TaZr3C4 (P-6m2)

TaZr3C4 was derived from TaNb3N4 (P3m1; itself made from NbN by substitution) by replacing N by C, then replacing Nb by Zr.

The geometry is from PBE (GPAW, 550 eV cutoff) under symmetry constraints. Values from the machine-learned potential MACE-MPA-0 follow a separate relaxation.

Computing times, on virtual CPUs of a shared server
Method | k-points | One run
PBE (GPAW) | 11×11×4 | 3.5 min on 2 CPUs
rSCAN (Quantum ESPRESSO) | 11×11×4 | not given
MACE-MPA-0 | n/a | under 1 s on 1 CPU
One run is the wall time to compute the 8-atom cell from scratch, at fixed geometry with those k-points, plus any analysis of its bands, orbitals and charges, which differs between methods.

The density of states is a broadened average over interpolated bands, and can be 20% or more from the value at the Fermi level itself. The formation energy's elemental references include diamond-cubic C.

Property | PBE | MACE-MPA-0
Formation energy (eV/atom) | −0.633 | −0.564
Volume per atom (Å³) | 14.72 | 14.61
Bulk modulus (GPa) | n/a | 193
Density of states at E_F (states/eV per atom) | 0.24 | n/a
Highest phonon at Γ (cm⁻¹) | n/a | 541

It has no band gap in PBE, and the states at the Fermi level are mainly Zr d and Ta d. Local-orbital LDA in the program SIESTA disagrees on the highest TO phonon at Γ, giving 691 cm⁻¹.

At 0 K, local-orbital LDA in the program SIESTA finds no imaginary vibration at the zone centre.

The crystal is hexagonal (P-6m2). Its primitive cell in extended XYZ format, in Å:
8
Lattice="-1.9175 3.3212 0 -1.9175 -3.3212 0 0 0 9.2457" pbc="T T T"
C -1.917 -1.107 1.971
C -1.917 1.107 4.357
C -1.917 -1.107 6.743
C -1.917 1.107 8.98
Zr -1.917 1.107 2.017
Zr -1.917 -1.107 4.357
Zr -1.917 1.107 6.697
Ta -1.917 -1.107 8.98